Relaxed structures: Pb4Se3Te

Biaxial strain was applied to Pb4Se3Te in the (100) plane. Positive strain is tensile. Indices refer to the conventional cell of the ordered crystal (C2/m). On the cubic axes of the simpler crystal in which Se and Te aren't told apart, (100) is of the type {111}. The atoms and the rest of the lattice relaxed, so that the only stress is the imposed one.

Pb4Se3Te (C2/m), -0.75% biaxial strain in the (100) plane, relaxed in PBEsol (VASP):
{"group": "C2/m", "cell": {"a": 14.629, "b": 4.343, "c": 7.513, "beta": 99.8}, "sites": [["Pb", "4i", 0.1259, 0.5, 0.8866], ["Pb", "4i", 0.1323, 0, 0.3664], ["Se", "2a", 0, 0, 0], ["Se", "4i", 0.2431, 0, 0.7481], ["Te", "2d", 0, 0.5, 0.5]]}

Pb4Se3Te (C2/m), +0.75% biaxial strain in the (100) plane, relaxed in PBEsol (VASP):
{"group": "C2/m", "cell": {"a": 14.403, "b": 4.408, "c": 7.627, "beta": 100.12}, "sites": [["Pb", "4i", 0.1262, 0.5, 0.8865], ["Pb", "4i", 0.1321, 0, 0.3663], ["Se", "2a", 0, 0, 0], ["Se", "4i", 0.2437, 0, 0.7486], ["Te", "2d", 0, 0.5, 0.5]]}

Pb4Se3Te (C2/m), +1.5% biaxial strain in the (100) plane, relaxed in PBEsol (VASP):
{"group": "C2/m", "cell": {"a": 14.29, "b": 4.441, "c": 7.683, "beta": 100.28}, "sites": [["Pb", "4i", 0.1264, 0.5, 0.8865], ["Pb", "4i", 0.1321, 0, 0.3662], ["Se", "2a", 0, 0, 0], ["Se", "4i", 0.2439, 0, 0.7489], ["Te", "2d", 0, 0.5, 0.5]]}

Pb4Se3Te (C2/m), +1.5% biaxial strain in the (100) plane, other dimensions held, relaxed in PBEsol (VASP):
{"group": "C2/m", "cell": {"a": 14.523, "b": 4.441, "c": 7.683, "beta": 100.1}, "sites": [["Pb", "4i", 0.1262, 0.5, 0.8862], ["Pb", "4i", 0.1321, 0, 0.3667], ["Se", "2a", 0, 0, 0], ["Se", "4i", 0.2441, 0, 0.7489], ["Te", "2d", 0, 0.5, 0.5]]}
